Relaxed structures: MoVS4

Sheets with different numbers of (100) layers were taken from layered MoVS4, stacked as in the bulk. Indices refer to the conventional cell of the ordered crystal (C2/m). On the hexagonal axes of the simpler crystal in which V and Mo aren't told apart, (100) is of the type {0001}. Each sheet stands free in vacuum, and its atoms and in-plane lattice relaxed.

MoVS4 (C2/m), relaxed in r2SCAN+D3(BJ) (VASP):
{"group": "C2/m", "cell": {"a": 24.632, "b": 3.166, "c": 5.504, "beta": 102.83}, "sites": [["Mo", "4i", 0.1252, 0.5, 0.962], ["S", "4i", 0.0623, 0, 0.7248], ["S", "4i", 0.063, 0.5, 0.2385], ["S", "4i", 0.187, 0.5, 0.3624], ["S", "4i", 0.1881, 0, 0.8496], ["V", "4i", 0.125, 0, 0.4572]]}

MoVS4 (C2/m), relaxed in rev-vdW-DF2 (VASP):
{"group": "C2/m", "cell": {"a": 24.577, "b": 3.162, "c": 5.494, "beta": 102.82}, "sites": [["Mo", "4i", 0.1252, 0.5, 0.9606], ["S", "4i", 0.0613, 0, 0.7236], ["S", "4i", 0.0623, 0.5, 0.2375], ["S", "4i", 0.1876, 0.5, 0.3627], ["S", "4i", 0.1891, 0, 0.8501], ["V", "4i", 0.125, 0, 0.4589]]}

A sheet of MoVS4 (C2/m), 1 layer, relaxed in r2SCAN+D3(BJ) (VASP):
6
Lattice="3.172 0 0 0 5.5149 0 0 0 16.0614" pbc="T T F"
S 1.586 0.971 6.539
S 0 3.655 6.515
V 0 1.832 8.029
Mo 1.586 4.619 8.029
S 1.586 0.971 9.518
S 0 3.655 9.543

A sheet of MoVS4 (C2/m), 1 layer, relaxed in rev-vdW-DF2 (VASP):
6
Lattice="3.1648 0 0 0 5.496 0 0 0 16.0614" pbc="T T F"
S 1.582 0.967 6.53
S 0 3.642 6.495
V 0 1.836 8.029
Mo 1.582 4.595 8.029
S 1.582 0.967 9.527
S 0 3.642 9.562

A sheet of MoVS4 (C2/m), 2 layers, relaxed in r2SCAN+D3(BJ) (VASP):
12
Lattice="3.1687 0 0 0 5.508 0 0 0 22.0441" pbc="T T F"
S 1.584 0.969 6.52
S 0 3.65 6.496
V 0 1.831 8.014
Mo 1.584 4.612 8.014
S 1.584 0.97 9.497
S 0 3.65 9.523
S 0 1.807 12.547
S 1.584 4.635 12.521
V 1.584 0.946 14.03
Mo 0 3.673 14.03
S 0 1.808 15.525
S 1.584 4.635 15.548

A sheet of MoVS4 (C2/m), 2 layers, relaxed in rev-vdW-DF2 (VASP):
12
Lattice="3.1632 0 0 0 5.4919 0 0 0 22.0441" pbc="T T F"
S 1.582 0.964 6.52
S 0 3.638 6.487
V 0 1.833 8.026
Mo 1.582 4.59 8.026
S 1.582 0.965 9.52
S 0 3.638 9.555
S 0 1.804 12.524
S 1.582 4.623 12.489
V 1.582 0.936 14.018
Mo 0 3.671 14.019
S 0 1.805 15.524
S 1.582 4.623 15.557
